LaCePt2In6 (Amm2)

LaCePt2In6 was modelled from LaPtIn3 (I4mm) by replacing 50% of the La by Ce in an ordered pattern.

How was it computed?
PBEsol: plane-wave DFT (GPAW), gave the structure
PBEsol+SOC: plane-wave DFT (VASP), at the PBEsol geometry
MACE-MPA-0: machine-learned potential, relaxed for itself

Computing times, on virtual CPUs of a shared Intel Xeon server
Method | k-points | One run
PBEsol (GPAW) | 5×5×5 | 6.8 min on 8 CPUs
PBEsol+SOC (VASP) | 5×5×5 | not given
MACE-MPA-0 | n/a | under 1 s on 1 CPU
One run is the wall time to compute the 10-atom cell from scratch, at fixed geometry with those k-points, plus any analysis of its bands, orbitals and charges, which differs between methods.

A machine-learned potential finds that this structure, once disturbed, distorts and gains at least 7 meV per atom. The density of states is a broadened average over interpolated bands, and can be 20% or more from the value at the Fermi level itself. The spins were started parallel, and another order may lie lower.

Where are the atoms?
data_LaCePt2In6
_symmetry_space_group_name_H-M 'Amm2'
_symmetry_Int_Tables_number 38
_cell_length_a 6.218
_cell_length_b 6.215
_cell_length_c 12.286
_cell_angle_alpha 90
_cell_angle_beta 90
_cell_angle_gamma 90
loop_
_atom_site_label
_atom_site_fract_x
_atom_site_fract_y
_atom_site_fract_z
In1 0.5 0 0.9026
In2 0 0 0.4038
In3 0.2493 0.2492 0.2463
Ce1 0 0 0.0233
La1 0.5 0 0.5204
Pt1 0 0 0.614
Pt2 0.5 0 0.113

What is known of its stability?
At 0 K, MACE-MPA-0 finds a vibration that is very soft or unstable.

What does the calculation predict?
Formation energy (eV/atom): PBEsol gives −0.555, MACE-MPA-0 gives −0.554
Spin moment per atom (μB): PBEsol gives 0.07, PBEsol+SOC gives 0.07
Volume per atom (Å³): PBEsol gives 23.74, MACE-MPA-0 gives 24.98
Density of states within 0.4 eV of E_F (states/eV per atom): PBEsol gives 1.34, PBEsol+SOC gives 1.17

It has no band gap in PBEsol, and the states at the Fermi level are mainly Ce f. Local-orbital PBEsol in the program CP2K has no result, as it failed a test of convergence. r2SCAN-L in the program VASP has no result, as it failed a test of convergence.